Relaxed structures: CoC2N2S2

In CoC2N2S2 at 2 GPa, every C atom was replaced by Si or Ge. Each began in the structure of CoC2N2S2, and the atoms and the lattice relaxed at 2 GPa within its symmetry.

CoC2N2S2 (C2/m), at 2 GPa, spin-polarized, relaxed in r2SCAN+rVV10 (our DFT code):
{"group": "C2/m", "cell": {"a": 10.46, "b": 3.593, "c": 5.77, "beta": 103.86}, "sites": [["C", "4i", 0.2419, 0, 0.7778], ["Co", "2a", 0, 0, 0], ["N", "4i", 0.14, 0, 0.8265], ["S", "4i", 0.1121, 0.5, 0.2793]]}

CoSi2N2S2 (C2/m), at 2 GPa, spin-polarized, relaxed in r2SCAN+rVV10 (our DFT code):
{"group": "C2/m", "cell": {"a": 12.407, "b": 3.15, "c": 5.561, "beta": 110.43}, "sites": [["Co", "2a", 0, 0, 0], ["N", "4i", 0.1656, 0, 0.4475], ["S", "4i", 0.115, 0.5, 0.9306], ["Si", "4i", 0.1875, 0.5, 0.3336]]}

CoSi2N2S2 (C2/m), at 2 GPa, spin-polarized, relaxed in rVV10 (our DFT code):
{"group": "C2/m", "cell": {"a": 12.465, "b": 3.181, "c": 5.61, "beta": 107.5}, "sites": [["Co", "2a", 0, 0, 0], ["N", "4i", 0.1669, 0, 0.457], ["S", "4i", 0.1184, 0.5, 0.9431], ["Si", "4i", 0.1877, 0.5, 0.3397]]}

CoGe2N2S2 (C2/m), at 2 GPa, relaxed in r2SCAN+rVV10 (our DFT code):
{"group": "C2/m", "cell": {"a": 11.239, "b": 3.17, "c": 5.528, "beta": 114.43}, "sites": [["Co", "2a", 0, 0, 0], ["Ge", "4i", 0.243, 0, 0.7089], ["N", "4i", 0.1625, 0, 0.3161], ["S", "4i", 0.09, 0.5, 0.8284]]}

CoGe2N2S2 (C2/m), at 2 GPa, relaxed in rVV10 (our DFT code):
{"group": "C2/m", "cell": {"a": 11.545, "b": 3.253, "c": 5.701, "beta": 115.75}, "sites": [["Co", "2a", 0, 0, 0], ["Ge", "4i", 0.2415, 0, 0.7067], ["N", "4i", 0.1636, 0, 0.3115], ["S", "4i", 0.0828, 0.5, 0.8275]]}

CoGe2N2S2 (C2/m), at 2 GPa, relaxed in LDA (SIESTA):
{"group": "C2/m", "cell": {"a": 11.173, "b": 3.157, "c": 5.538, "beta": 115.01}, "sites": [["Co", "2a", 0, 0, 0], ["Ge", "4i", 0.2383, 0, 0.7083], ["N", "4i", 0.1616, 0, 0.3093], ["S", "4i", 0.0835, 0.5, 0.8261]]}
